Relaxed structures: SrAl4O7

One point defect at a time was put into SrAl4O7: Al vacancy (site 2 of 2); O interstitial; Sr interstitial. The perfect cell has 24 atoms. Its lattice was held, and the atoms relaxed.

SrAl4O7 (C2/c), relaxed in PBEsol (VASP):
{"group": "C2/c", "cell": {"a": 13.092, "b": 9.05, "c": 5.549, "beta": 106.56}, "sites": [["Al", "8f", 0.1206, 0.4407, 0.2586], ["Al", "8f", 0.1682, 0.087, 0.2958], ["O", "4e", 0, 0.4718, 0.75], ["O", "8f", 0.118, 0.0389, 0.5467], ["O", "8f", 0.1238, 0.2585, 0.1664], ["O", "8f", 0.1904, 0.4449, 0.5925], ["Sr", "4e", 0, 0.187, 0.75]]}

A neutral Al vacancy (site 2 of 2) in SrAl4O7 (C2/c), 24-atom cell, spin-polarized, relaxed in PBEsol (VASP):
23
Lattice="-1.5655 0 5.3238 6.5462 -4.5249 -0.0201 6.5462 4.5249 -0.0201" pbc="T T T"
O 11.763 -0.59 0.123
O 1.553 0.366 0.285
O 8.872 -0.459 0.365
O 7.797 2.216 0.811
O 6.13 -0.265 1.114
Al 10.371 -0.858 1.178
Al 4.532 0.489 1.218
Al 7.718 0.556 1.28
Sr 6.122 -2.952 1.359
Al 1.734 -0.82 1.582
O 4.204 2.091 1.821
O 3.434 -0.591 2.156
O 10.78 0.276 2.468
O 0.689 -0.343 2.915
O 8.155 0.426 2.97
O 7.094 -2.185 3.491
O 5.464 0.357 3.779
Al 7.013 -0.507 3.914
Al 3.886 -0.403 3.905
Sr 5.318 2.933 3.956
Al 0.958 0.818 4.226
O 3.851 -1.953 4.693
O 2.662 0.61 4.755

A neutral O interstitial in SrAl4O7 (C2/c), 24-atom cell, relaxed in PBEsol (VASP):
25
Lattice="-1.5655 0 5.3238 6.5462 -4.5249 -0.0201 6.5462 4.5249 -0.0201" pbc="T T T"
O 1.535 0.329 0.166
O 8.932 -0.55 0.381
O 8.642 2.133 0.654
Al 10.621 -0.782 0.951
O 7.114 2.272 0.955
Sr 6.224 -2.851 1.229
Al 4.67 0.548 1.215
Al 7.737 0.516 1.222
O 6.19 -0.332 1.313
Al 1.824 -0.763 1.518
O 4.485 2.205 1.68
O 3.482 -0.421 2.133
O 10.907 0.35 2.282
O 0.797 -0.324 2.86
O 8.163 0.536 3
O 7.201 -2.179 3.446
Al 9.84 0.812 3.602
Sr 5.452 2.888 3.84
Al 3.888 -0.509 3.889
Al 7.014 -0.524 3.91
O 5.455 0.295 4.009
Al 1.042 0.81 4.181
O 3.706 -2.174 4.324
O 2.71 0.512 4.779
O 10.078 -0.332 4.923

A neutral Sr interstitial in SrAl4O7 (C2/c), 24-atom cell, relaxed in PBEsol (VASP):
25
Lattice="-1.5655 0 5.3238 6.5462 -4.5249 -0.0201 6.5462 4.5249 -0.0201" pbc="T T T"
O 1.729 0.324 0.183
O 8.927 -0.369 0.427
Al 10.576 -0.749 0.965
Al 4.673 0.457 1.133
O 6.238 -0.323 1.242
O 7.967 2.263 1.212
Sr 6.118 -2.849 1.322
Al 7.753 0.535 1.398
O 4.457 2.156 1.471
Al 1.876 -0.607 1.632
O 3.581 -0.49 2.167
O 10.799 0.231 2.393
O 0.784 0.023 2.835
O 8.135 0.325 3.155
Al 9.824 0.815 3.7
O 5.544 -1.967 3.791
Sr 3.908 2.359 3.808
Al 4.141 -0.775 3.918
Al 6.876 -0.776 4.015
O 5.513 0.557 3.995
Al 1.094 1.127 4.23
Sr 7.175 2.5 4.173
O 3.019 -2.137 4.406
O 2.818 0.388 4.698
O 10.17 -0.186 5.109
